Relaxed structures: Cd3HgS4

In Cd3HgS4, one Hg atom in 4 was replaced by Al, Ga or Ag. All runs used one cell of 32 atoms, in which the atoms and the lattice relaxed.

Al substituting for Hg in Cd3HgS4 (Amm2), 1 in 4, relaxed in r2SCAN (VASP):
{"group": "Cmm2", "cell": {"a": 8.37, "b": 16.616, "c": 11.689}, "sites": [["Al", "2a", 0, 0, 0.9987], ["Cd", "2a", 0, 0, 0.5006], ["Cd", "2b", 0, 0.5, 0.5003], ["Cd", "4e", 0, 0.2462, 0.9987], ["Cd", "8f", 0.2433, 0.1245, 0.7521], ["Cd", "8f", 0.25, 0.3767, 0.2474], ["Hg", "2b", 0, 0.5, 0.9989], ["Hg", "4e", 0, 0.2566, 0.4988], ["S", "4c", 0.25, 0.25, 0.3693], ["S", "4c", 0.25, 0.25, 0.8765], ["S", "4d", 0.22, 0, 0.8857], ["S", "4d", 0.25, 0.5, 0.3754], ["S", "4e", 0, 0.1115, 0.1135], ["S", "4e", 0, 0.1263, 0.6232], ["S", "4e", 0, 0.3693, 0.1257], ["S", "4e", 0, 0.3794, 0.635]]}

Al substituting for Hg in Cd3HgS4 (Amm2), 1 in 4, relaxed in PBEsol (VASP):
{"group": "Cmm2", "cell": {"a": 8.268, "b": 16.509, "c": 11.625}, "sites": [["Al", "2a", 0, 0, 0.9982], ["Cd", "2a", 0, 0, 0.4999], ["Cd", "2b", 0, 0.5, 0.5], ["Cd", "4e", 0, 0.2458, 0.9973], ["Cd", "8f", 0.2446, 0.124, 0.7519], ["Cd", "8f", 0.2493, 0.1237, 0.2479], ["Hg", "2b", 0, 0.5, 0.0083], ["Hg", "4e", 0, 0.255, 0.4999], ["S", "4c", 0.25, 0.25, 0.3692], ["S", "4c", 0.25, 0.25, 0.875], ["S", "4d", 0.2277, 0, 0.8867], ["S", "4d", 0.2499, 0.5, 0.3742], ["S", "4e", 0, 0.1127, 0.1135], ["S", "4e", 0, 0.1254, 0.6237], ["S", "4e", 0, 0.3692, 0.1245], ["S", "4e", 0, 0.379, 0.6331]]}

Ga substituting for Hg in Cd3HgS4 (Amm2), 1 in 4, relaxed in r2SCAN (VASP):
{"group": "Cmm2", "cell": {"a": 8.388, "b": 16.601, "c": 11.698}, "sites": [["Cd", "2a", 0, 0, 0.5005], ["Cd", "2b", 0, 0.5, 0.5003], ["Cd", "4e", 0, 0.247, 0.9989], ["Cd", "8f", 0.2443, 0.1247, 0.7517], ["Cd", "8f", 0.2494, 0.3767, 0.2475], ["Ga", "2a", 0, 0, 0.9986], ["Hg", "2b", 0, 0.5, 0.9961], ["Hg", "4e", 0, 0.2558, 0.4985], ["S", "4c", 0.25, 0.25, 0.3695], ["S", "4c", 0.25, 0.25, 0.8769], ["S", "4d", 0.2246, 0, 0.8851], ["S", "4d", 0.25, 0.5, 0.3759], ["S", "4e", 0, 0.1133, 0.1155], ["S", "4e", 0, 0.1261, 0.624], ["S", "4e", 0, 0.3707, 0.1254], ["S", "4e", 0, 0.3788, 0.6341]]}

Ga substituting for Hg in Cd3HgS4 (Amm2), 1 in 4, relaxed in PBEsol (VASP):
{"group": "Cmm2", "cell": {"a": 8.298, "b": 16.466, "c": 11.625}, "sites": [["Cd", "2a", 0, 0, 0.5003], ["Cd", "2b", 0, 0.5, 0.5002], ["Cd", "4e", 0, 0.2469, 0.9984], ["Cd", "8f", 0.2451, 0.1245, 0.7515], ["Cd", "8f", 0.2499, 0.3765, 0.2479], ["Ga", "2a", 0, 0, 0.9979], ["Hg", "2b", 0, 0.5, 0.0002], ["Hg", "4e", 0, 0.2548, 0.499], ["S", "4c", 0.25, 0.25, 0.3701], ["S", "4c", 0.25, 0.25, 0.8762], ["S", "4d", 0.2293, 0, 0.8849], ["S", "4d", 0.25, 0, 0.3755], ["S", "4e", 0, 0.1142, 0.1159], ["S", "4e", 0, 0.1258, 0.6241], ["S", "4e", 0, 0.3707, 0.1252], ["S", "4e", 0, 0.3783, 0.6327]]}

Ag substituting for Hg in Cd3HgS4 (Amm2), 1 in 4, relaxed in r2SCAN (VASP):
{"group": "Cmm2", "cell": {"a": 8.27, "b": 16.633, "c": 11.823}, "sites": [["Ag", "2a", 0, 0, 0.9967], ["Cd", "2a", 0, 0, 0.5], ["Cd", "2b", 0, 0.5, 0.5], ["Cd", "4e", 0, 0.2486, 0.0028], ["Cd", "8f", 0.2468, 0.1241, 0.2485], ["Cd", "8f", 0.2498, 0.1253, 0.7519], ["Hg", "2b", 0, 0.5, 0.9965], ["Hg", "4e", 0, 0.2503, 0.5003], ["S", "4c", 0.25, 0.25, 0.3725], ["S", "4c", 0.25, 0.25, 0.8761], ["S", "4d", 0.2452, 0, 0.875], ["S", "4d", 0.2499, 0.5, 0.375], ["S", "4e", 0, 0.1233, 0.1232], ["S", "4e", 0, 0.1243, 0.6261], ["S", "4e", 0, 0.3752, 0.1252], ["S", "4e", 0, 0.3758, 0.6265]]}

Ag substituting for Hg in Cd3HgS4 (Amm2), 1 in 4, relaxed in PBEsol (VASP):
{"group": "Cmm2", "cell": {"a": 8.193, "b": 16.493, "c": 11.713}, "sites": [["Ag", "2a", 0, 0, 0.9978], ["Cd", "2a", 0, 0, 0.5], ["Cd", "2b", 0, 0.5, 0.4998], ["Cd", "4e", 0, 0.2487, 0.0027], ["Cd", "8f", 0.2465, 0.1243, 0.2483], ["Cd", "8f", 0.2497, 0.1249, 0.7523], ["Hg", "2b", 0, 0.5, 0.9965], ["Hg", "4e", 0, 0.2504, 0.5006], ["S", "4c", 0.25, 0.25, 0.3725], ["S", "4c", 0.25, 0.25, 0.8758], ["S", "4d", 0.2438, 0, 0.8761], ["S", "4d", 0.25, 0.5, 0.3746], ["S", "4e", 0, 0.1227, 0.1221], ["S", "4e", 0, 0.1244, 0.626], ["S", "4e", 0, 0.3752, 0.125], ["S", "4e", 0, 0.376, 0.6265]]}
